Relaxed structures: Bi2TeSe

A uniaxial stress strained Bi2TeSe along [1-100]. Positive strain is tensile. Indices refer to the conventional cell of the ordered crystal (P3m1). The atoms and the rest of the lattice relaxed, so that the only stress is the imposed one.

Bi2TeSe (P3m1), -1.5% uniaxial strain along [1-100], relaxed in PBE+D3(BJ) (ABINIT):
{"group": "Cm", "cell": {"a": 7.378, "b": 4.339, "c": 23.286, "beta": 90.55}, "sites": [["Bi", "2a", 0.0003, 0, 0.8686], ["Bi", "2a", 0.0003, 0, 0.1131], ["Bi", "2a", 0.1664, 0.5, 0.7118], ["Bi", "2a", 0.1666, 0.5, 0.4736], ["Bi", "2a", 0.3332, 0, 0.5485], ["Bi", "2a", 0.3335, 0, 0.2899], ["Se", "2a", 0.3332, 0, 0.788], ["Se", "2a", 0.3333, 0, 0.0489], ["Se", "2a", 0.4998, 0.5, 0.6461], ["Te", "2a", 0, 0, 0.3666], ["Te", "2a", 0.1666, 0.5, 0.2008], ["Te", "2a", 0.1668, 0.5, 0.944]]}

Bi2TeSe (P3m1), -3% uniaxial strain along [1-100], relaxed in PBE+D3(BJ) (ABINIT):
{"group": "Cm", "cell": {"a": 7.266, "b": 4.362, "c": 23.441, "beta": 91.19}, "sites": [["Bi", "2a", 0.0005, 0, 0.8687], ["Bi", "2a", 0.0007, 0, 0.1134], ["Bi", "2a", 0.1661, 0.5, 0.7118], ["Bi", "2a", 0.1663, 0.5, 0.4735], ["Bi", "2a", 0.3328, 0, 0.5482], ["Bi", "2a", 0.3337, 0, 0.2898], ["Se", "2a", 0.3331, 0, 0.7882], ["Se", "2a", 0.3334, 0, 0.0491], ["Se", "2a", 0.4995, 0.5, 0.6462], ["Te", "2a", 0.0002, 0, 0.3664], ["Te", "2a", 0.1666, 0.5, 0.2009], ["Te", "2a", 0.1671, 0.5, 0.9439]]}

Bi2TeSe (P3m1), -4.5% uniaxial strain along [1-100], relaxed in PBE+D3(BJ) (ABINIT):
{"group": "Cm", "cell": {"a": 7.154, "b": 4.385, "c": 23.592, "beta": 91.91}, "sites": [["Bi", "2a", 0.0005, 0, 0.8688], ["Bi", "2a", 0.0012, 0, 0.1134], ["Bi", "2a", 0.1652, 0.5, 0.7121], ["Bi", "2a", 0.1666, 0.5, 0.4733], ["Bi", "2a", 0.3315, 0, 0.5485], ["Bi", "2a", 0.3346, 0, 0.2894], ["Se", "2a", 0.3327, 0, 0.7883], ["Se", "2a", 0.3335, 0, 0.0491], ["Se", "2a", 0.4988, 0.5, 0.6464], ["Te", "2a", 0.001, 0, 0.3659], ["Te", "2a", 0.1669, 0.5, 0.2008], ["Te", "2a", 0.1674, 0.5, 0.944]]}

Bi2TeSe (P3m1), -4.5% uniaxial strain along [1-100], other dimensions held, relaxed in PBE+D3(BJ) (ABINIT):
{"group": "Cm", "cell": {"a": 7.154, "b": 4.325, "c": 23.152, "beta": 90.0}, "sites": [["Bi", "2a", 0.0035, 0, 0.1126], ["Bi", "2a", 0.1676, 0.5, 0.7116], ["Bi", "2a", 0.1689, 0.5, 0.4729], ["Bi", "2a", 0.3305, 0, 0.5491], ["Bi", "2a", 0.332, 0, 0.2902], ["Bi", "2a", 0.4983, 0.5, 0.8694], ["Se", "2a", 0.0047, 0, 0.6446], ["Se", "2a", 0.3326, 0, 0.7882], ["Se", "2a", 0.3396, 0, 0.0469], ["Te", "2a", 0.161, 0.5, 0.9459], ["Te", "2a", 0.1671, 0.5, 0.2005], ["Te", "2a", 0.4943, 0.5, 0.3681]]}
